Relaxed structures: HfTiC2

In HfTiC2, one Ti atom in 8 was replaced by V or W. All runs used one cell of 32 atoms, in which the atoms and the lattice relaxed.

V substituting for Ti in HfTiC2 (P4/mmm), 1 in 8, relaxed in PBEsol (VASP):
{"group": "I4/mmm", "cell": {"a": 8.933, "c": 8.889}, "sites": [["C", "4d", 0, 0.5, 0.25], ["C", "4e", 0, 0, 0.2463], ["C", "8f", 0.25, 0.25, 0.25], ["C", "8i", 0, 0.2462, 0], ["C", "8j", 0, 0.2501, 0.5], ["Hf", "16n", 0, 0.2497, 0.2497], ["Ti", "2b", 0, 0, 0.5], ["Ti", "4c", 0, 0.5, 0], ["Ti", "8h", 0.2497, 0.2497, 0], ["V", "2a", 0, 0, 0]]}

W substituting for Ti in HfTiC2 (P4/mmm), 1 in 8, relaxed in PBEsol (VASP):
{"group": "I4/mmm", "cell": {"a": 8.945, "c": 8.908}, "sites": [["C", "4d", 0, 0.5, 0.25], ["C", "4e", 0, 0, 0.2475], ["C", "8f", 0.25, 0.25, 0.25], ["C", "8i", 0, 0.2473, 0], ["C", "8j", 0, 0.2499, 0.5], ["Hf", "16n", 0, 0.2505, 0.2504], ["Ti", "2b", 0, 0, 0.5], ["Ti", "4c", 0, 0.5, 0], ["Ti", "8h", 0.2493, 0.2493, 0.5], ["W", "2a", 0, 0, 0]]}
